Crystal record: AuGaSe2 (P-6m2)

The starting structure is that of CuS (P6_3/mmc), with S replaced by Se and Cu replaced by equal parts of Au and Ga in one ordered arrangement.

Method
PBE+D3(BJ): plane-wave DFT (GPAW), gave the structure

Computing times, on virtual CPUs of a shared server
Method | k-points | One run
PBE+D3(BJ) (GPAW) | 9×9×2 | 2.1 min on 4 CPUs
r2SCAN (VASP) | 9×9×2 | not given
One run is the wall time to compute the 12-atom cell from scratch, at fixed geometry with those k-points, plus any analysis of its bands, orbitals and charges, which differs between methods.

A machine-learned potential finds that this structure, once disturbed, distorts and gains at least 182 meV per atom. The density of states is a broadened average over interpolated bands, and can be 20% or more from the value at the Fermi level itself.

Structure
The crystal is hexagonal, P-6m2 (No. 187), with a = 4.260 Å, c = 20.489 Å. Its sites are Ga 2h (1/3, 2/3, 0.3715), 1c (1/3, 2/3, 0); Se 2i (2/3, 1/3, 0.1653), 2i (2/3, 1/3, 0.3309), 1d (1/3, 2/3, 1/2), 1a (0, 0, 0); Au 2g (0, 0, 0.1377), 1b (0, 0, 1/2).

Properties
Property | PBE+D3(BJ)
Formation energy (eV/atom) | 0.050
Volume per atom (Å³) | 26.84
Density of states within 0.4 eV of E_F (states/eV per atom) | 0.62

It has no band gap in PBE+D3(BJ), and the states at the Fermi level are mainly Se p and Au d. Local-orbital LDA in the program SIESTA disagrees on the formation energy, giving 0.171 eV/atom.

Stability
In PBE+D3(BJ) it is unstable against its elements.